Relaxed structures: CeHg

Films of CeHg with (110) faces were cut to different thicknesses. Each has the bulk's composition, and bare surfaces. The in-plane lattice was held at the bulk's, and all atoms relaxed.

CeHg (Pm-3m), spin-polarized, relaxed in PBEsol (our DFT code):
{"group": "Pm-3m", "cell": {"a": 3.748}, "sites": [["Ce", "1a", 0, 0, 0], ["Hg", "1b", 0.5, 0.5, 0.5]]}

CeHg (Pm-3m), spin-polarized, relaxed in SOGGA (VASP):
{"group": "Pm-3m", "cell": {"a": 3.725}, "sites": [["Ce", "1a", 0, 0, 0], ["Hg", "1b", 0.5, 0.5, 0.5]]}

CeHg (Pm-3m), spin-polarized, relaxed in r2SCAN (GPAW):
{"group": "Pm-3m", "cell": {"a": 3.807}, "sites": [["Ce", "1a", 0, 0, 0], ["Hg", "1b", 0.5, 0.5, 0.5]]}

The (110) surface of CeHg (Pm-3m), 8.0 Å film, spin-polarized, relaxed in PBEsol (our DFT code):
6
Lattice="3.7485 0 0 0 5.3012 0 0 0 18.3003" pbc="T T F"
Hg 1.874 0 6.539
Ce 0 2.651 6.584
Ce 0 0 9.15
Hg 1.874 2.651 9.15
Ce 0 2.651 11.716
Hg 1.874 0 11.762
